Relaxed structures: MnRuNiAl

In MnRuNiAl, every Ni atom was replaced by Co, Pd, Pt or Au. Each began in the structure of MnRuNiAl, and the atoms and the lattice relaxed within its symmetry.

MnRuNiAl (F-43m), spin-polarized, relaxed in PBEsol (our DFT code):
{"group": "F-43m", "cell": {"a": 5.834}, "sites": [["Al", "4b", 0, 0, 0.5], ["Mn", "4a", 0, 0, 0], ["Ni", "4c", 0.25, 0.25, 0.25], ["Ru", "4d", 0.25, 0.25, 0.75]]}

MnRuNiAl (F-43m), spin-polarized, relaxed in AM05 (VASP):
{"group": "F-43m", "cell": {"a": 5.828}, "sites": [["Al", "4b", 0, 0, 0.5], ["Mn", "4a", 0, 0, 0], ["Ni", "4c", 0.25, 0.25, 0.25], ["Ru", "4d", 0.25, 0.25, 0.75]]}

MnRuNiAl (F-43m), spin-polarized, relaxed in mBEEF (VASP):
{"group": "F-43m", "cell": {"a": 5.851}, "sites": [["Al", "4b", 0, 0, 0.5], ["Mn", "4a", 0, 0, 0], ["Ni", "4c", 0.25, 0.25, 0.25], ["Ru", "4d", 0.25, 0.25, 0.75]]}

MnRuNiAl (F-43m), spin-polarized, relaxed in HSE06 (our DFT code):
{"group": "F-43m", "cell": {"a": 5.92}, "sites": [["Al", "4b", 0, 0, 0.5], ["Mn", "4a", 0, 0, 0], ["Ni", "4c", 0.25, 0.25, 0.25], ["Ru", "4d", 0.25, 0.25, 0.75]]}

MnRuCoAl (F-43m), spin-polarized, relaxed in r2SCAN (our DFT code):
{"group": "F-43m", "cell": {"a": 5.824}, "sites": [["Al", "4b", 0, 0, 0.5], ["Co", "4c", 0.25, 0.25, 0.25], ["Mn", "4a", 0, 0, 0], ["Ru", "4d", 0.25, 0.25, 0.75]]}

MnRuCoAl (F-43m), spin-polarized, relaxed in mBEEF (VASP):
{"group": "F-43m", "cell": {"a": 5.799}, "sites": [["Al", "4b", 0, 0, 0.5], ["Co", "4c", 0.25, 0.25, 0.25], ["Mn", "4a", 0, 0, 0], ["Ru", "4d", 0.25, 0.25, 0.75]]}

MnRuCoAl (F-43m), spin-polarized, relaxed in HSE06 (our DFT code) (doubtful):
{"group": "F-43m", "cell": {"a": 6.011}, "sites": [["Al", "4b", 0, 0, 0.5], ["Co", "4c", 0.25, 0.25, 0.25], ["Mn", "4a", 0, 0, 0], ["Ru", "4d", 0.25, 0.25, 0.75]]}

MnRuPdAl (F-43m), spin-polarized, not the ground state, relaxed in mBEEF (VASP):
{"group": "F-43m", "cell": {"a": 6.019}, "sites": [["Al", "4b", 0, 0, 0.5], ["Mn", "4a", 0, 0, 0], ["Pd", "4c", 0.25, 0.25, 0.25], ["Ru", "4d", 0.25, 0.25, 0.75]]}

MnRuPdAl (F-43m), spin-polarized, not the ground state, relaxed in HSE06 (our DFT code):
{"group": "F-43m", "cell": {"a": 6.078}, "sites": [["Al", "4b", 0, 0, 0.5], ["Mn", "4a", 0, 0, 0], ["Pd", "4c", 0.25, 0.25, 0.25], ["Ru", "4d", 0.25, 0.25, 0.75]]}

MnRuPtAl (F-43m), spin-polarized, relaxed in r2SCAN (our DFT code):
{"group": "F-43m", "cell": {"a": 6.05}, "sites": [["Al", "4b", 0, 0, 0.5], ["Mn", "4a", 0, 0, 0], ["Pt", "4c", 0.25, 0.25, 0.25], ["Ru", "4d", 0.25, 0.25, 0.75]]}

MnRuPtAl (F-43m), spin-polarized, relaxed in mBEEF (VASP):
{"group": "F-43m", "cell": {"a": 6.008}, "sites": [["Al", "4b", 0, 0, 0.5], ["Mn", "4a", 0, 0, 0], ["Pt", "4c", 0.25, 0.25, 0.25], ["Ru", "4d", 0.25, 0.25, 0.75]]}

MnRuPtAl (F-43m), spin-polarized, relaxed in HSE06 (our DFT code):
{"group": "F-43m", "cell": {"a": 6.074}, "sites": [["Al", "4b", 0, 0, 0.5], ["Mn", "4a", 0, 0, 0], ["Pt", "4c", 0.25, 0.25, 0.25], ["Ru", "4d", 0.25, 0.25, 0.75]]}

MnRuAuAl (F-43m), spin-polarized, unstable to distortion according to a learned potential, relaxed in AM05 (VASP):
{"group": "F-43m", "cell": {"a": 6.096}, "sites": [["Al", "4b", 0, 0, 0.5], ["Au", "4c", 0.25, 0.25, 0.25], ["Mn", "4a", 0, 0, 0], ["Ru", "4d", 0.25, 0.25, 0.75]]}

MnRuAuAl (F-43m), spin-polarized, unstable to distortion according to a learned potential, relaxed in r2SCAN (our DFT code):
{"group": "F-43m", "cell": {"a": 6.161}, "sites": [["Al", "4b", 0, 0, 0.5], ["Au", "4c", 0.25, 0.25, 0.25], ["Mn", "4a", 0, 0, 0], ["Ru", "4d", 0.25, 0.25, 0.75]]}

MnRuAuAl (F-43m), spin-polarized, unstable to distortion according to a learned potential, relaxed in mBEEF (VASP):
{"group": "F-43m", "cell": {"a": 6.116}, "sites": [["Al", "4b", 0, 0, 0.5], ["Au", "4c", 0.25, 0.25, 0.25], ["Mn", "4a", 0, 0, 0], ["Ru", "4d", 0.25, 0.25, 0.75]]}

MnRuAuAl (F-43m), spin-polarized, unstable to distortion according to a learned potential, relaxed in HSE06 (our DFT code):
{"group": "F-43m", "cell": {"a": 6.179}, "sites": [["Al", "4b", 0, 0, 0.5], ["Au", "4c", 0.25, 0.25, 0.25], ["Mn", "4a", 0, 0, 0], ["Ru", "4d", 0.25, 0.25, 0.75]]}

MnRuPdAl (F-43m), held on the lattice of MnRuNiAl, spin-polarized, relaxed in PBEsol (our DFT code):
{"group": "F-43m", "cell": {"a": 5.834}, "sites": [["Al", "4b", 0, 0, 0.5], ["Mn", "4a", 0, 0, 0], ["Pd", "4c", 0.25, 0.25, 0.25], ["Ru", "4d", 0.25, 0.25, 0.75]]}

MnRuPdAl (F-43m), held on the lattice of MnRuNiAl, spin-polarized, relaxed in r2SCAN (our DFT code):
{"group": "F-43m", "cell": {"a": 5.875}, "sites": [["Al", "4b", 0, 0, 0.5], ["Mn", "4a", 0, 0, 0], ["Pd", "4c", 0.25, 0.25, 0.25], ["Ru", "4d", 0.25, 0.25, 0.75]]}

MnRuPdAl (F-43m), held on the lattice of MnRuNiAl, spin-polarized, relaxed in mBEEF (VASP):
{"group": "F-43m", "cell": {"a": 5.851}, "sites": [["Al", "4b", 0, 0, 0.5], ["Mn", "4a", 0, 0, 0], ["Pd", "4c", 0.25, 0.25, 0.25], ["Ru", "4d", 0.25, 0.25, 0.75]]}

MnRuPdAl (F-43m), held on the lattice of MnRuNiAl, spin-polarized, relaxed in HSE06 (our DFT code):
{"group": "F-43m", "cell": {"a": 5.92}, "sites": [["Al", "4b", 0, 0, 0.5], ["Mn", "4a", 0, 0, 0], ["Pd", "4c", 0.25, 0.25, 0.25], ["Ru", "4d", 0.25, 0.25, 0.75]]}
